Monoclinic ThPbI2Br4 from first principles

This crystal was modelled from ThPbI6 (P-31c) by replacing 66.7% of the I by Br in an ordered pattern.

Method
The geometry is from r2SCAN (our DFT code, 500 eV cutoff) under symmetry constraints. Single-point runs followed with the hybrid HSE06 (our DFT code). Values from PBEsol (our DFT code) follow a separate relaxation.

Computing times, on virtual CPUs of a shared Intel Xeon server
Method | k-points | One run
r2SCAN (our DFT code) | 4×4×2 | 2.2 min on 4 CPUs
PBEsol (our DFT code) | 4×4×2 | 2.7 min on 2 CPUs
MS1 (VASP) | 4×4×2 | not given
r2SCAN+rVV10 (our DFT code) | 4×4×2 | 1.7 min on 2 CPUs
revM06 (VASP) | 2×2×1 | not given
HSE06 (our DFT code) | 2×2×1 | 94 s on 6 CPUs
One run is the wall time to compute the 16-atom cell from scratch, at fixed geometry with those k-points, plus any analysis of its bands, orbitals and charges, which differs between methods.

Spin-orbit coupling is left out of the properties listed below, though the crystal holds I, Pb and Th. The formation energy's elemental references include the Br2 molecule and the I2 molecule.

Structure
Monoclinic, Cc (No. 9), with a = 7.430 Å, b = 12.715 Å, c = 13.751 Å, β = 90.0°
Br 4a (0.349, 0.0129, 0.3700), 4a (0.335, 0.3314, 0.3716), 4a (0.177, 0.1724, 0.1320), 4a (0.160, 0.1740, 0.6287)
I 4a (0.339, 0.6844, 0.3734), 4a (0.148, 0.4939, 0.1244)
Pb 4a (0.005, 0.0007, 0.4999)
Th 4a (0.488, 0.1745, 0.2501)

Stability
At 0 K, r2SCAN finds a vibration that is very soft or unstable.

Properties
Property | r2SCAN | HSE06 | PBEsol
Band gap (eV) | 3.26 | 3.63 | 2.75
Formation energy (eV/atom) | −1.615 | n/a | −1.417
Volume per atom (Å³) | 40.60 | n/a | 38.76
Harmonic-mean hole mass (m_e) | 0.77 | n/a | n/a
Long-wavelength refractive index | 2.06 | n/a | 2.20

In r2SCAN the gap is indirect; the valence edge is mainly I p and Br p; the conduction edge is mainly Th d and Pb p. revM06 typically makes a semiconductor's gap 1.3 eV too wide. The hybrid revM06 in the program VASP disagrees on the band gap, giving 5.28 eV.